Relaxed structures: TiNb2Mo3

Films of TiNb2Mo3 were cut with (110) or (101) faces. Each has the bulk's composition, and bare surfaces. Indices refer to the conventional cell of the ordered crystal (P4/mmm). On the cubic axes of the simpler crystal in which Ti and Nb aren't told apart, (110) is of the type {110} and (101) is of the type {310}. The in-plane lattice was held at the bulk's, and all atoms relaxed.

The (101) surface of TiNb2Mo3 (P4/mmm), 12.0 Å film, relaxed in r2SCAN:
24
Lattice="10.0962 0 0 0 3.2018 0 0 0 24.0564" pbc="T T F"
Nb 6.094 0 6.671
Mo 1.246 1.601 6.666
Ti 9.24 0 7.492
Mo 4.11 1.601 7.459
Mo 7.083 1.601 8.434
Nb 2.079 0 8.484
Mo 0.003 1.601 9.435
Nb 5.093 0 9.552
Ti 8.079 0 10.523
Mo 3.054 1.601 10.537
Nb 0.986 0 11.473
Mo 6.065 1.601 11.553
Mo 9.05 1.601 12.503
Nb 4.032 0 12.583
Ti 7.035 0 13.533
Mo 1.965 1.601 13.52
Nb 10.022 0 14.504
Mo 5.015 1.601 14.621
Nb 2.939 0 15.572
Mo 8.031 1.601 15.623
Ti 5.874 0 16.565
Mo 0.909 1.601 16.597
Nb 9.021 0 17.385
Mo 3.772 1.601 17.39

The (101) surface of TiNb2Mo3 (P4/mmm), 12.0 Å film, relaxed in PBEsol:
24
Lattice="10.0139 0 0 0 3.176 0 0 0 24.0564" pbc="T T F"
Nb 6.021 0 6.717
Mo 1.122 1.588 6.714
Ti 9.135 0 7.525
Mo 4.088 1.588 7.502
Nb 2.048 0 8.492
Mo 7.028 1.588 8.492
Mo 0 1.588 9.472
Nb 5.046 0 9.57
Ti 8.01 0 10.543
Mo 3.022 1.588 10.544
Nb 0.982 0 11.481
Mo 6.017 1.588 11.567
Mo 8.974 1.588 12.489
Nb 3.995 0 12.575
Ti 6.982 0 13.513
Mo 1.956 1.588 13.513
Nb 9.945 0 14.486
Mo 4.978 1.588 14.584
Nb 2.93 0 15.564
Mo 7.963 1.588 15.564
Ti 5.857 0 16.531
Mo 0.89 1.588 16.554
Nb 8.97 0 17.34
Mo 3.855 1.588 17.343
